Relaxed structures: Ti4Al3

Films of Ti4Al3 with (0001) faces were cut to different thicknesses. Each has the bulk's composition, and bare surfaces. The in-plane lattice was held at the bulk's, and all atoms relaxed.

Ti4Al3 (P63/m), relaxed in PBEsol:
{"group": "P6_3/m", "cell": {"a": 7.582, "c": 4.489}, "sites": [["Al", "6h", 0.0843, 0.616, 0.25], ["Ti", "2d", "1/3", "2/3", 0.75], ["Ti", "6h", 0.0198, 0.7894, 0.75]]}

The (0001) surface of Ti4Al3 (P63/m), 4.5 Å film, relaxed in r2SCAN:
14
Lattice="7.6245 0 0 -3.8123 6.603 0 0 0 15.2444" pbc="T T F"
Al 3.279 0.562 6.456
Ti 0.621 1.535 6.543
Al 5.498 2.559 6.456
Al 2.66 3.482 6.456
Ti 0 4.402 6.544
Ti -2.793 5.297 6.543
Ti 2.172 6.373 6.543
Ti 1.64 0.23 8.701
Ti 6.605 1.306 8.701
Ti 3.812 2.201 8.7
Ti 3.191 5.068 8.701
Al 1.153 3.121 8.789
Al -1.686 4.044 8.789
Al 0.533 6.041 8.789

The (0001) surface of Ti4Al3 (P63/m), 4.5 Å film, relaxed in PBEsol:
14
Lattice="7.5816 0 0 -3.7908 6.5658 0 0 0 15.2444" pbc="T T F"
Al 3.251 0.558 6.449
Al 5.473 2.536 6.449
Al 2.648 3.472 6.449
Ti 0.609 1.535 6.561
Ti 0 4.377 6.577
Ti -2.766 5.271 6.561
Ti 2.157 6.326 6.561
Ti 1.634 0.24 8.683
Ti 6.557 1.295 8.683
Ti 3.791 2.189 8.668
Ti 3.182 5.031 8.683
Al 1.142 3.094 8.795
Al -1.682 4.03 8.795
Al 0.54 6.008 8.795

The (0001) surface of Ti4Al3 (P63/m), 6.7 Å film, relaxed in r2SCAN:
21
Lattice="7.6245 0 0 -3.8123 6.603 0 0 0 17.4888" pbc="T T F"
Al 3.273 0.567 6.447
Al 5.497 2.551 6.447
Al 2.667 3.485 6.447
Ti 0.642 1.531 6.457
Ti -2.807 5.282 6.457
Ti 2.166 6.393 6.457
Ti 0 4.402 6.704
Ti 1.691 0.115 8.744
Ti 6.68 1.407 8.744
Ti 3.812 2.201 8.744
Al 1.187 3.006 8.744
Al -1.802 4.072 8.744
Ti 3.067 5.081 8.744
Al 0.615 6.128 8.744
Ti 0 4.402 10.784
Al 3.273 0.567 11.042
Ti 0.642 1.531 11.032
Al 5.497 2.551 11.042
Al 2.667 3.485 11.042
Ti -2.807 5.282 11.032
Ti 2.166 6.393 11.032

The (0001) surface of Ti4Al3 (P63/m), 6.7 Å film, relaxed in PBEsol:
21
Lattice="7.5816 0 0 -3.7908 6.5658 0 0 0 17.4888" pbc="T T F"
Al 3.248 0.565 6.451
Ti 0.628 1.525 6.486
Al 5.468 2.531 6.451
Al 2.656 3.47 6.451
Ti -2.784 5.26 6.486
Ti 2.156 6.347 6.486
Ti 0 4.377 6.7
Ti 1.671 0.125 8.744
Ti 6.637 1.385 8.744
Ti 3.791 2.189 8.744
Al 1.175 3 8.744
Al -1.78 4.049 8.744
Ti 3.064 5.056 8.744
Al 0.606 6.083 8.744
Ti 0 4.377 10.789
Al 3.248 0.565 11.038
Ti 0.628 1.525 11.003
Al 5.468 2.531 11.038
Al 2.656 3.47 11.038
Ti -2.784 5.26 11.003
Ti 2.156 6.347 11.003

The (0001) surface of Ti4Al3 (P63/m), 9.0 Å film, relaxed in r2SCAN:
28
Lattice="7.6245 0 0 -3.8123 6.603 0 0 0 19.7331" pbc="T T F"
Al 3.292 0.589 6.454
Ti 0.643 1.526 6.477
Al 5.469 2.556 6.454
Al 2.676 3.458 6.454
Ti -2.812 5.283 6.477
Ti 2.169 6.396 6.477
Ti 0 4.402 6.652
Ti 1.696 0.118 8.701
Ti 6.674 1.41 8.701
Al 1.17 3.043 8.737
Al -1.762 4.069 8.737
Ti 3.066 5.075 8.701
Al 0.592 6.095 8.737
Ti 3.812 2.201 8.823
Ti 0 4.402 10.91
Al 3.22 0.508 10.996
Ti 0.746 1.528 11.032
Al 5.575 2.534 10.996
Al 2.642 3.56 10.996
Ti -2.862 5.193 11.032
Ti 2.116 6.485 11.032
Ti 3.812 2.201 13.082
Ti 1.643 0.207 13.256
Ti 6.624 1.32 13.256
Al 1.136 3.145 13.28
Al -1.656 4.047 13.28
Ti 3.17 5.077 13.256
Al 0.521 6.014 13.28

The (0001) surface of Ti4Al3 (P63/m), 9.0 Å film, relaxed in PBEsol:
28
Lattice="7.5816 0 0 -3.7908 6.5658 0 0 0 19.7331" pbc="T T F"
Al 3.263 0.583 6.462
Ti 0.63 1.526 6.515
Al 5.445 2.534 6.462
Al 2.664 3.448 6.462
Ti -2.784 5.257 6.515
Ti 2.154 6.348 6.515
Ti 0 4.377 6.669
Ti 1.677 0.126 8.705
Ti 6.633 1.389 8.705
Al 1.159 3.03 8.748
Al -1.746 4.047 8.748
Ti 3.062 5.05 8.705
Al 0.587 6.054 8.748
Ti 3.791 2.189 8.814
Ti 0 4.377 10.919
Al 3.203 0.511 10.985
Ti 0.729 1.516 11.028
Al 5.537 2.519 10.985
Al 2.632 3.536 10.985
Ti -2.843 5.177 11.028
Ti 2.114 6.439 11.028
Ti 3.791 2.189 13.065
Ti 1.637 0.218 13.219
Ti 6.575 1.309 13.219
Ti 3.161 5.039 13.219
Al 1.126 3.118 13.271
Al -1.654 4.031 13.271
Al 0.528 5.983 13.271

The (0001) surface of Ti4Al3 (P63/m), 11.2 Å film, relaxed in r2SCAN:
35
Lattice="7.6245 0 0 -3.8123 6.603 0 0 0 21.9775" pbc="T T F"
Al 3.287 0.579 6.443
Al 5.479 2.557 6.443
Al 2.67 3.467 6.443
Ti 0.648 1.526 6.474
Ti -2.815 5.279 6.474
Ti 2.167 6.402 6.474
Ti 0 4.402 6.608
Ti 1.69 0.131 8.699
Ti 6.666 1.398 8.699
Al 1.157 3.066 8.734
Al -1.736 4.068 8.734
Ti 3.08 5.074 8.699
Al 0.578 6.072 8.734
Ti 3.812 2.201 8.8
Al 3.235 0.527 10.989
Ti 0.752 1.521 10.989
Al 5.551 2.538 10.989
Al 2.652 3.538 10.989
Ti 0 4.402 10.989
Ti -2.871 5.192 10.989
Ti 2.12 6.494 10.989
Ti 3.812 2.201 13.178
Al 1.157 3.066 13.244
Al -1.736 4.068 13.244
Al 0.578 6.072 13.244
Ti 1.69 0.131 13.278
Ti 6.666 1.398 13.278
Ti 3.08 5.074 13.278
Ti 0 4.402 15.37
Al 3.287 0.579 15.534
Ti 0.648 1.526 15.504
Al 5.479 2.557 15.534
Al 2.67 3.467 15.534
Ti -2.815 5.279 15.504
Ti 2.167 6.402 15.504

The (0001) surface of Ti4Al3 (P63/m), 11.2 Å film, relaxed in PBEsol:
35
Lattice="7.5816 0 0 -3.7908 6.5658 0 0 0 21.9775" pbc="T T F"
Al 3.259 0.576 6.461
Ti 0.633 1.526 6.516
Al 5.453 2.535 6.461
Al 2.66 3.455 6.461
Ti -2.785 5.255 6.516
Ti 2.153 6.351 6.516
Ti 0 4.377 6.64
Ti 1.67 0.137 8.712
Ti 6.628 1.378 8.712
Ti 3.074 5.051 8.712
Ti 3.791 2.189 8.806
Al 1.15 3.05 8.751
Al -1.724 4.045 8.751
Al 0.575 6.037 8.751
Al 3.215 0.53 10.989
Ti 0.738 1.506 10.989
Al 5.515 2.519 10.989
Al 2.643 3.516 10.989
Ti 0 4.377 10.989
Ti -2.856 5.174 10.989
Ti 2.118 6.452 10.989
Ti 3.791 2.189 13.172
Al 1.15 3.05 13.226
Al -1.724 4.045 13.226
Al 0.575 6.037 13.226
Ti 1.67 0.137 13.266
Ti 6.628 1.378 13.266
Ti 3.074 5.051 13.266
Ti 0 4.377 15.338
Al 3.259 0.576 15.516
Ti 0.633 1.526 15.462
Al 5.453 2.535 15.516
Al 2.66 3.455 15.516
Ti -2.785 5.255 15.462
Ti 2.153 6.351 15.462
